Relaxed structures: Ru6CuRhAl16

Biaxial strain was applied to Ru6CuRhAl16 in the (001) plane. Positive strain is tensile. Indices refer to the conventional cell of the ordered crystal (C2/m). The atoms and the rest of the lattice relaxed, so that the only stress is the imposed one.

Ru6CuRhAl16 (C2/m), +1% biaxial strain in the (001) plane, relaxed in r2SCAN (VASP):
{"group": "C2/m", "cell": {"a": 10.002, "b": 8.493, "c": 8.84, "beta": 117.2}, "sites": [["Al", "4g", 0, 0.1576, 0], ["Al", "4h", 0, 0.1542, 0.5], ["Al", "8j", 0.002, 0.3418, 0.2534], ["Al", "8j", 0.2462, 0.1606, 0.8733], ["Al", "8j", 0.2487, 0.3414, 0.6239], ["Cu", "2d", 0, 0.5, 0.5], ["Rh", "2b", 0, 0.5, 0], ["Ru", "4i", 0.0031, 0, 0.2512], ["Ru", "4i", 0.2476, 0, 0.6276], ["Ru", "4i", 0.2489, 0, 0.1222]]}

Ru6CuRhAl16 (C2/m), +1% biaxial strain in the (001) plane, relaxed in PBEsol (GPAW):
{"group": "C2/m", "cell": {"a": 10.039, "b": 8.469, "c": 8.866, "beta": 117.27}, "sites": [["Al", "4g", 0, 0.1577, 0], ["Al", "4h", 0, 0.1546, 0.5], ["Al", "8j", 0.0017, 0.3418, 0.2526], ["Al", "8j", 0.2464, 0.1606, 0.8734], ["Al", "8j", 0.2494, 0.3413, 0.6242], ["Cu", "2d", 0, 0.5, 0.5], ["Rh", "2b", 0, 0.5, 0], ["Ru", "4i", 0.0028, 0, 0.2513], ["Ru", "4i", 0.2472, 0, 0.6271], ["Ru", "4i", 0.2482, 0, 0.1222]]}

Ru6CuRhAl16 (C2/m), +2% biaxial strain in the (001) plane, relaxed in r2SCAN (VASP):
{"group": "C2/m", "cell": {"a": 10.101, "b": 8.577, "c": 8.819, "beta": 117.9}, "sites": [["Al", "4g", 0, 0.1568, 0], ["Al", "4h", 0, 0.1536, 0.5], ["Al", "8j", 0.002, 0.3424, 0.2529], ["Al", "8j", 0.2464, 0.1598, 0.8736], ["Al", "8j", 0.2492, 0.3419, 0.6237], ["Cu", "2d", 0, 0.5, 0.5], ["Rh", "2b", 0, 0.5, 0], ["Ru", "4i", 0.0029, 0, 0.2512], ["Ru", "4i", 0.2476, 0, 0.628], ["Ru", "4i", 0.249, 0, 0.1239]]}

Ru6CuRhAl16 (C2/m), +2% biaxial strain in the (001) plane, relaxed in PBEsol (GPAW):
{"group": "C2/m", "cell": {"a": 10.138, "b": 8.553, "c": 8.847, "beta": 118.09}, "sites": [["Al", "4g", 0, 0.1569, 0], ["Al", "4h", 0, 0.154, 0.5], ["Al", "8j", 0.0017, 0.3424, 0.2522], ["Al", "8j", 0.2466, 0.1598, 0.8739], ["Al", "8j", 0.2499, 0.3418, 0.6239], ["Cu", "2d", 0, 0.5, 0.5], ["Rh", "2b", 0, 0.5, 0], ["Ru", "4i", 0.0026, 0, 0.2513], ["Ru", "4i", 0.2473, 0, 0.6279], ["Ru", "4i", 0.2484, 0, 0.1242]]}

Ru6CuRhAl16 (C2/m), +3% biaxial strain in the (001) plane, relaxed in r2SCAN (VASP):
{"group": "C2/m", "cell": {"a": 10.2, "b": 8.661, "c": 8.802, "beta": 118.61}, "sites": [["Al", "4g", 0, 0.1559, 0], ["Al", "4h", 0, 0.1529, 0.5], ["Al", "8j", 0.002, 0.343, 0.2522], ["Al", "8j", 0.2467, 0.159, 0.8742], ["Al", "8j", 0.25, 0.1576, 0.3765], ["Cu", "2d", 0, 0.5, 0.5], ["Rh", "2b", 0, 0.5, 0], ["Ru", "4i", 0.0024, 0, 0.251], ["Ru", "4i", 0.2475, 0, 0.6284], ["Ru", "4i", 0.2491, 0, 0.1262]]}

Ru6CuRhAl16 (C2/m), +3% biaxial strain in the (001) plane, relaxed in PBEsol (GPAW):
{"group": "C2/m", "cell": {"a": 10.238, "b": 8.636, "c": 8.832, "beta": 118.91}, "sites": [["Al", "4g", 0, 0.156, 0], ["Al", "4h", 0, 0.1533, 0.5], ["Al", "8j", 0.0017, 0.343, 0.2514], ["Al", "8j", 0.2469, 0.1589, 0.8745], ["Al", "8j", 0.2492, 0.1578, 0.3763], ["Cu", "2d", 0, 0.5, 0.5], ["Rh", "2b", 0, 0.5, 0], ["Ru", "4i", 0.0022, 0, 0.251], ["Ru", "4i", 0.2474, 0, 0.6284], ["Ru", "4i", 0.2487, 0, 0.1269]]}

Ru6CuRhAl16 (C2/m), +3% biaxial strain in the (001) plane, other dimensions held, relaxed in r2SCAN (VASP):
{"group": "C2/m", "cell": {"a": 10.2, "b": 8.661, "c": 8.916, "beta": 117.15}, "sites": [["Al", "4g", 0, 0.156, 0], ["Al", "4h", 0, 0.1529, 0.5], ["Al", "8j", 0.0018, 0.343, 0.2526], ["Al", "8j", 0.2459, 0.1593, 0.8732], ["Al", "8j", 0.2499, 0.3425, 0.6244], ["Cu", "2d", 0, 0.5, 0.5], ["Rh", "2b", 0, 0.5, 0], ["Ru", "4i", 0.003, 0, 0.2513], ["Ru", "4i", 0.2473, 0, 0.6278], ["Ru", "4i", 0.2484, 0, 0.1222]]}

Ru6CuRhAl16 (C2/m), +3% biaxial strain in the (001) plane, other dimensions held, relaxed in PBEsol (GPAW):
{"group": "C2/m", "cell": {"a": 10.238, "b": 8.636, "c": 8.946, "beta": 117.18}, "sites": [["Al", "4g", 0, 0.1561, 0], ["Al", "4h", 0, 0.1533, 0.5], ["Al", "8j", 0.0015, 0.3431, 0.2519], ["Al", "8j", 0.2461, 0.1593, 0.8733], ["Al", "8j", 0.2493, 0.1576, 0.3752], ["Cu", "2d", 0, 0.5, 0.5], ["Rh", "2b", 0, 0.5, 0], ["Ru", "4i", 0.0028, 0, 0.2513], ["Ru", "4i", 0.2469, 0, 0.6274], ["Ru", "4i", 0.2477, 0, 0.1222]]}
